GaSiSb (P-3m1)

This crystal was modelled from GaGeSb (P-3m1) by replacing Ge by Si.

Method
We optimised the atoms and lattice with plane-wave r2SCAN in our DFT code, keeping the symmetry. For comparison we relaxed it with PBEsol (our DFT code), the machine-learned potential SevenNet-l3i5 and MS1 (VASP).

Computing times, on virtual CPUs of a shared AMD EPYC server
Method | k-points | One run
r2SCAN (our DFT code) | 10×10×4 | 42 s on 1 CPU
PBEsol (our DFT code) | 10×10×4 | 26 s on 1 CPU
r2SCAN+SOC (our DFT code) | 10×10×4 | 66 s on 1 CPU
MS1 (VASP) | 10×10×4 | not given
HSE06 (our DFT code) | 8×8×3 | 27 s on 4 CPUs
SevenNet-l3i5 | n/a | under 1 s on 1 CPU
One run is the wall time to compute the 6-atom cell from scratch, at fixed geometry with those k-points, plus any analysis of its bands, orbitals and charges, which differs between methods.

The hardness isn't simulated, but is estimated as 0.151 times the shear modulus, by Teter's empirical rule. In tests on known covalent crystals, that was typically within 20% of the measured hardness, and at times 50% off. It leaves out the hardening of real samples by alloying, dopants and other defects. MS1 is a meta-GGA “made simple”, with one fitted parameter. The density of states is a broadened average over interpolated bands, and can be 20% or more from the value at the Fermi level itself.

Structure
data_GaSiSb
_symmetry_space_group_name_H-M 'P-3m1'
_symmetry_Int_Tables_number 164
_cell_length_a 4.16
_cell_length_b 4.16
_cell_length_c 10.309
_cell_angle_alpha 90
_cell_angle_beta 90
_cell_angle_gamma 120
loop_
_atom_site_label
_atom_site_fract_x
_atom_site_fract_y
_atom_site_fract_z
Ga1 0 0 0.1184
Si1 0.3333 0.6667 0.4675
Sb1 0.3333 0.6667 0.2166

Stability
At 0 K, r2SCAN finds no imaginary vibration at the zone centre.

Properties
Formation energy (eV/atom): r2SCAN gives −0.014, PBEsol gives 0.046, SevenNet-l3i5 gives 0.020, MS1 gives 0.052
Volume per atom (Å³): r2SCAN gives 25.75, PBEsol gives 25.50, SevenNet-l3i5 gives 25.83, MS1 gives 25.78
Bulk modulus (GPa): PBEsol gives 60, SevenNet-l3i5 gives 51
Vickers hardness estimate (GPa): PBEsol gives 5.3, SevenNet-l3i5 gives 3.0
Density of states at E_F (states/eV per atom): r2SCAN gives 0.03, PBEsol gives 0.08
Shear modulus (GPa): PBEsol gives 35, SevenNet-l3i5 gives 20

It has no band gap in r2SCAN, and the states at the Fermi level are mainly Sb p and Si p.